Relaxed structures: TiIrCoSi

Films of TiIrCoSi with (110) faces were cut to different thicknesses. Each has the bulk's composition, and bare surfaces. The in-plane lattice was held at the bulk's, and all atoms relaxed.

The (110) surface of TiIrCoSi (F-43m), 4.2 Å film, spin-polarized, not the ground state, relaxed in r2SCAN:
8
Lattice="5.9334 0 0 0 4.1955 0 0 0 15.0856" pbc="T T F"
Ti 2.895 2.098 6.366
Co 4.619 0 6.644
Si 0.026 2.098 6.602
Ir 1.36 0 6.658
Co 1.652 2.098 8.442
Ir 4.327 2.098 8.428
Si 2.992 0 8.483
Ti 5.862 0 8.72

The (110) surface of TiIrCoSi (F-43m), 4.2 Å film, spin-polarized, not the ground state, relaxed in PBEsol:
8
Lattice="5.899 0 0 0 4.1712 0 0 0 15.0856" pbc="T T F"
Ti 2.918 2.086 6.402
Ir 1.336 0 6.612
Si 5.88 2.086 6.571
Co 4.613 0 6.71
Co 1.664 2.086 8.375
Si 2.931 0 8.514
Ir 4.286 2.086 8.474
Ti 5.867 0 8.684

The (110) surface of TiIrCoSi (F-43m), 6.3 Å film, spin-polarized, not the ground state, relaxed in r2SCAN:
12
Lattice="5.9334 0 0 0 4.1955 0 0 0 17.1712" pbc="T T F"
Ti 2.955 2.098 6.405
Si 0.043 2.098 6.527
Ir 1.46 0 6.627
Co 4.518 0 6.621
Si 2.934 0 8.586
Ti 5.893 0 8.586
Co 1.516 2.098 8.586
Ir 4.339 2.098 8.586
Ir 1.46 0 10.544
Co 4.518 0 10.55
Si 0.043 2.098 10.644
Ti 2.955 2.098 10.766

The (110) surface of TiIrCoSi (F-43m), 6.3 Å film, spin-polarized, not the ground state, relaxed in PBEsol:
12
Lattice="5.899 0 0 0 4.1712 0 0 0 17.1712" pbc="T T F"
Ti 2.974 2.086 6.404
Si 0.012 2.086 6.528
Ir 1.453 0 6.625
Co 4.469 0 6.722
Si 2.907 0 8.586
Ti 5.874 0 8.586
Co 1.525 2.086 8.586
Ir 4.321 2.086 8.586
Co 4.469 0 10.449
Ir 1.453 0 10.546
Si 0.012 2.086 10.643
Ti 2.974 2.086 10.768

The (110) surface of TiIrCoSi (F-43m), 8.3 Å film, spin-polarized, not the ground state, relaxed in r2SCAN:
16
Lattice="5.9334 0 0 0 4.1955 0 0 0 19.2568" pbc="T T F"
Ti 2.948 2.098 6.384
Si 0.051 2.098 6.506
Ir 1.447 0 6.624
Co 4.539 0 6.624
Si 2.947 0 8.533
Ti 5.915 0 8.613
Co 1.49 2.098 8.569
Ir 4.397 2.098 8.561
Ti 2.948 2.098 10.644
Ir 1.43 0 10.696
Co 4.456 0 10.687
Si 5.914 2.098 10.724
Co 1.572 2.098 12.633
Ir 4.413 2.098 12.633
Si 3.018 0 12.751
Ti 5.915 0 12.873

The (110) surface of TiIrCoSi (F-43m), 8.3 Å film, spin-polarized, not the ground state, relaxed in PBEsol:
16
Lattice="5.899 0 0 0 4.1712 0 0 0 19.2568" pbc="T T F"
Ti 2.981 2.086 6.388
Si 0.029 2.086 6.527
Ir 1.45 0 6.635
Co 4.466 0 6.753
Si 2.918 0 8.556
Ti 5.886 0 8.597
Co 1.49 2.086 8.612
Ir 4.376 2.086 8.587
Co 4.44 0 10.644
Ir 1.427 0 10.669
Ti 2.936 2.086 10.66
Si 5.867 2.086 10.701
Co 1.516 2.086 12.504
Ir 4.4 2.086 12.622
Si 2.978 0 12.73
Ti 0.032 0 12.869

The (110) surface of TiIrCoSi (F-43m), 10.4 Å film, spin-polarized, not the ground state, relaxed in r2SCAN:
20
Lattice="5.9334 0 0 0 4.1955 0 0 0 21.3424" pbc="T T F"
Ti 2.951 2.098 6.379
Si 0.055 2.098 6.504
Ir 1.45 0 6.622
Co 4.542 0 6.62
Si 2.956 0 8.521
Ti 5.915 0 8.602
Co 1.5 2.098 8.58
Ir 4.392 2.098 8.57
Ir 1.495 0 10.671
Co 4.417 0 10.671
Ti 2.961 2.098 10.671
Si 5.909 2.098 10.671
Ti 5.915 0 12.74
Si 2.956 0 12.822
Co 1.5 2.098 12.763
Ir 4.392 2.098 12.772
Ir 1.45 0 14.721
Co 4.542 0 14.723
Si 0.055 2.098 14.838
Ti 2.951 2.098 14.963

The (110) surface of TiIrCoSi (F-43m), 10.4 Å film, spin-polarized, not the ground state, relaxed in PBEsol:
20
Lattice="5.899 0 0 0 4.1712 0 0 0 21.3424" pbc="T T F"
Ti 2.975 2.086 6.385
Si 0.027 2.086 6.531
Ir 1.456 0 6.638
Co 4.483 0 6.758
Si 2.926 0 8.545
Ti 5.887 0 8.603
Co 1.485 2.086 8.627
Ir 4.362 2.086 8.594
Ir 1.506 0 10.671
Co 4.406 0 10.671
Ti 2.951 2.086 10.671
Si 5.875 2.086 10.671
Ti 5.887 0 12.739
Co 1.485 2.086 12.715
Ir 4.362 2.086 12.749
Si 2.926 0 12.797
Co 4.483 0 14.585
Ir 1.456 0 14.705
Si 0.027 2.086 14.811
Ti 2.975 2.086 14.957
